Relaxed structures: Nb3CoAl3Si2

In Nb3CoAl3Si2, every Si atom was replaced by Ga or Ge. Each began in the structure of Nb3CoAl3Si2, and the atoms and the lattice relaxed within its symmetry.

Nb3CoAl3Si2 (P-62m), relaxed in PBEsol (our DFT code):
{"group": "P-62m", "cell": {"a": 6.551, "c": 3.501}, "sites": [["Al", "3g", 0, 0.7547, 0.5], ["Co", "1a", 0, 0, 0], ["Nb", "3f", 0, 0.4057, 0], ["Si", "2d", "1/3", "2/3", 0.5]]}

Nb3CoAl3Si2 (P-62m), relaxed in SG4 (VASP):
{"group": "P-62m", "cell": {"a": 6.547, "c": 3.501}, "sites": [["Al", "3g", 0, 0.7545, 0.5], ["Co", "1a", 0, 0, 0], ["Nb", "3f", 0, 0.406, 0], ["Si", "2d", "1/3", "2/3", 0.5]]}

Nb3CoAl3Si2 (P-62m), relaxed in LDA (VASP):
{"group": "P-62m", "cell": {"a": 6.515, "c": 3.477}, "sites": [["Al", "3g", 0, 0.7549, 0.5], ["Co", "1a", 0, 0, 0], ["Nb", "3f", 0, 0.4053, 0], ["Si", "2d", "1/3", "2/3", 0.5]]}

Nb3CoAl3Si2 (P-62m), relaxed in r2SCAN+rVV10 (our DFT code):
{"group": "P-62m", "cell": {"a": 6.546, "c": 3.524}, "sites": [["Al", "3g", 0, 0.7554, 0.5], ["Co", "1a", 0, 0, 0], ["Nb", "3f", 0, 0.406, 0], ["Si", "2d", "1/3", "2/3", 0.5]]}

Nb3CoAl3Si2 (P-62m), relaxed in HSE12 (our DFT code):
{"group": "P-62m", "cell": {"a": 6.537, "c": 3.496}, "sites": [["Al", "3g", 0, 0.7553, 0.5], ["Co", "1a", 0, 0, 0], ["Nb", "3f", 0, 0.4054, 0], ["Si", "2d", "1/3", "2/3", 0.5]]}

Nb3CoAl3Si2 (P-62m), relaxed in HSE06 (our DFT code):
{"group": "P-62m", "cell": {"a": 6.549, "c": 3.503}, "sites": [["Al", "3g", 0, 0.7553, 0.5], ["Co", "1a", 0, 0, 0], ["Nb", "3f", 0, 0.4054, 0], ["Si", "2d", "1/3", "2/3", 0.5]]}

Nb3CoAl3Si2 (P-62m), relaxed in WC (SIESTA):
{"group": "P-62m", "cell": {"a": 6.564, "c": 3.521}, "sites": [["Al", "3g", 0, 0.7544, 0.5], ["Co", "1a", 0, 0, 0], ["Nb", "3f", 0, 0.4054, 0], ["Si", "2d", "1/3", "2/3", 0.5]]}

Nb3CoAl3Ga2 (P-62m), spin-polarized, relaxed in PBEsol (our DFT code):
{"group": "P-62m", "cell": {"a": 6.554, "c": 3.655}, "sites": [["Al", "3g", 0, 0.7549, 0.5], ["Co", "1a", 0, 0, 0], ["Ga", "2d", "1/3", "2/3", 0.5], ["Nb", "3f", 0, 0.3904, 0]]}

Nb3CoAl3Ga2 (P-62m), spin-polarized, relaxed in LDA (VASP) (doubtful):
{"group": "P-62m", "cell": {"a": 6.502, "c": 3.629}, "sites": [["Al", "3g", 0, 0.7548, 0.5], ["Co", "1a", 0, 0, 0], ["Ga", "2d", "1/3", "2/3", 0.5], ["Nb", "3f", 0, 0.391, 0]]}

Nb3CoAl3Ga2 (P-62m), spin-polarized, relaxed in HSE06 (our DFT code):
{"group": "P-62m", "cell": {"a": 6.616, "c": 3.659}, "sites": [["Al", "3g", 0, 0.749, 0.5], ["Co", "1a", 0, 0, 0], ["Ga", "2d", "1/3", "2/3", 0.5], ["Nb", "3f", 0, 0.3807, 0]]}

Nb3CoAl3Ge2 (P-62m), relaxed in PBEsol (our DFT code):
{"group": "P-62m", "cell": {"a": 6.62, "c": 3.544}, "sites": [["Al", "3g", 0, 0.7587, 0.5], ["Co", "1a", 0, 0, 0], ["Ge", "2d", "1/3", "2/3", 0.5], ["Nb", "3f", 0, 0.3995, 0]]}

Nb3CoAl3Ge2 (P-62m), relaxed in SG4 (VASP):
{"group": "P-62m", "cell": {"a": 6.618, "c": 3.544}, "sites": [["Al", "3g", 0, 0.7585, 0.5], ["Co", "1a", 0, 0, 0], ["Ge", "2d", "1/3", "2/3", 0.5], ["Nb", "3f", 0, 0.3999, 0]]}

Nb3CoAl3Ge2 (P-62m), relaxed in LDA (VASP):
{"group": "P-62m", "cell": {"a": 6.577, "c": 3.519}, "sites": [["Al", "3g", 0, 0.7586, 0.5], ["Co", "1a", 0, 0, 0], ["Ge", "2d", "1/3", "2/3", 0.5], ["Nb", "3f", 0, 0.3994, 0]]}

Nb3CoAl3Ge2 (P-62m), relaxed in r2SCAN+rVV10 (our DFT code):
{"group": "P-62m", "cell": {"a": 6.618, "c": 3.569}, "sites": [["Al", "3g", 0, 0.7595, 0.5], ["Co", "1a", 0, 0, 0], ["Ge", "2d", "1/3", "2/3", 0.5], ["Nb", "3f", 0, 0.3994, 0]]}

Nb3CoAl3Ge2 (P-62m), relaxed in HSE12 (our DFT code):
{"group": "P-62m", "cell": {"a": 6.614, "c": 3.537}, "sites": [["Al", "3g", 0, 0.7596, 0.5], ["Co", "1a", 0, 0, 0], ["Ge", "2d", "1/3", "2/3", 0.5], ["Nb", "3f", 0, 0.3982, 0]]}

Nb3CoAl3Ge2 (P-62m), relaxed in HSE06 (our DFT code):
{"group": "P-62m", "cell": {"a": 6.626, "c": 3.545}, "sites": [["Al", "3g", 0, 0.7595, 0.5], ["Co", "1a", 0, 0, 0], ["Ge", "2d", "1/3", "2/3", 0.5], ["Nb", "3f", 0, 0.3983, 0]]}

Nb3CoAl3Ge2 (P-62m), relaxed in WC (SIESTA):
{"group": "P-62m", "cell": {"a": 6.642, "c": 3.569}, "sites": [["Al", "3g", 0, 0.7587, 0.5], ["Co", "1a", 0, 0, 0], ["Ge", "2d", "1/3", "2/3", 0.5], ["Nb", "3f", 0, 0.3984, 0]]}

Nb3CoAl3Ga2 (P-62m), held on the lattice of Nb3CoAl3Si2, spin-polarized, relaxed in r2SCAN (our DFT code):
{"group": "P-62m", "cell": {"a": 6.557, "c": 3.531}, "sites": [["Al", "3g", 0, 0.7514, 0.5], ["Co", "1a", 0, 0, 0], ["Ga", "2d", "1/3", "2/3", 0.5], ["Nb", "3f", 0, 0.3891, 0]]}

Nb3CoAl3Ga2 (P-62m), held on the lattice of Nb3CoAl3Si2, spin-polarized, relaxed in PBEsol (our DFT code):
{"group": "P-62m", "cell": {"a": 6.551, "c": 3.501}, "sites": [["Al", "3g", 0, 0.7519, 0.5], ["Co", "1a", 0, 0, 0], ["Ga", "2d", "1/3", "2/3", 0.5], ["Nb", "3f", 0, 0.3907, 0]]}

Nb3CoAl3Ga2 (P-62m), held on the lattice of Nb3CoAl3Si2, spin-polarized, relaxed in LDA (VASP) (doubtful):
{"group": "P-62m", "cell": {"a": 6.515, "c": 3.477}, "sites": [["Al", "3g", 0, 0.752, 0.5], ["Co", "1a", 0, 0, 0], ["Ga", "2d", "1/3", "2/3", 0.5], ["Nb", "3f", 0, 0.3911, 0]]}

Nb3CoAl3Ga2 (P-62m), held on the lattice of Nb3CoAl3Si2, spin-polarized, relaxed in HSE06 (our DFT code):
{"group": "P-62m", "cell": {"a": 6.549, "c": 3.503}, "sites": [["Al", "3g", 0, 0.7476, 0.5], ["Co", "1a", 0, 0, 0], ["Ga", "2d", "1/3", "2/3", 0.5], ["Nb", "3f", 0, 0.3853, 0]]}
